Relaxed structures: Fe3Co5

In Fe3Co5, one Co atom in 20 (next to 8 Co) was replaced by Ga or Ru. All runs used one cell of 32 atoms, in which the atoms and the lattice relaxed.

Ga substituting for Co (next to 8 Co) in Fe3Co5 (R-3m), 1 in 20, spin-polarized, relaxed in r2SCAN:
{"group": "R-3m", "cell": {"a": 8.012, "c": 19.638}, "sites": [["Co", "6c", 0, 0, 0.127], ["Co", "6c", 0, 0, 0.3754], ["Co", "9e", 0, 0.5, 0], ["Co", "18h", 0.0004, 0.5002, 0.1248], ["Co", "18h", 0.0053, 0.5026, 0.3756], ["Fe", "3b", 0, 0, 0.5], ["Fe", "6c", 0, 0, 0.2502], ["Fe", "9d", 0, 0.5, 0.5], ["Fe", "18h", 0.0007, 0.5004, 0.7495], ["Ga", "3a", 0, 0, 0]]}

Ga substituting for Co (next to 8 Co) in Fe3Co5 (R-3m), 1 in 20, spin-polarized, relaxed in PBEsol:
{"group": "R-3m", "cell": {"a": 7.904, "c": 19.391}, "sites": [["Co", "6c", 0, 0, 0.1272], ["Co", "6c", 0, 0, 0.3773], ["Co", "9e", 0, 0.5, 0], ["Co", "18h", 0.0003, 0.5001, 0.1258], ["Co", "18h", 0.0024, 0.5012, 0.3766], ["Fe", "3b", 0, 0, 0.5], ["Fe", "6c", 0, 0, 0.2526], ["Fe", "9d", 0, 0.5, 0.5], ["Fe", "18h", 0.0014, 0.5007, 0.2515], ["Ga", "3a", 0, 0, 0]]}

Ru substituting for Co (next to 8 Co) in Fe3Co5 (R-3m), 1 in 20, spin-polarized, relaxed in r2SCAN:
{"group": "R-3m", "cell": {"a": 8.031, "c": 19.66}, "sites": [["Co", "6c", 0, 0, 0.1268], ["Co", "6c", 0, 0, 0.3753], ["Co", "9e", 0, 0.5, 0], ["Co", "18h", 0.0003, 0.5002, 0.125], ["Co", "18h", 0.0047, 0.5024, 0.3757], ["Fe", "3b", 0, 0, 0.5], ["Fe", "6c", 0, 0, 0.2503], ["Fe", "9d", 0, 0.5, 0.5], ["Fe", "18h", 0.0015, 0.5007, 0.25], ["Ru", "3a", 0, 0, 0]]}

Ru substituting for Co (next to 8 Co) in Fe3Co5 (R-3m), 1 in 20, spin-polarized, relaxed in PBEsol:
{"group": "R-3m", "cell": {"a": 7.917, "c": 19.444}, "sites": [["Co", "6c", 0, 0, 0.1276], ["Co", "6c", 0, 0, 0.3762], ["Co", "9e", 0, 0.5, 0], ["Co", "18h", 0.0004, 0.5002, 0.126], ["Co", "18h", 0.0064, 0.5032, 0.3775], ["Fe", "3b", 0, 0, 0.5], ["Fe", "6c", 0, 0, 0.2514], ["Fe", "9d", 0, 0.5, 0.5], ["Fe", "18h", 0.0012, 0.5006, 0.252], ["Ru", "3a", 0, 0, 0]]}
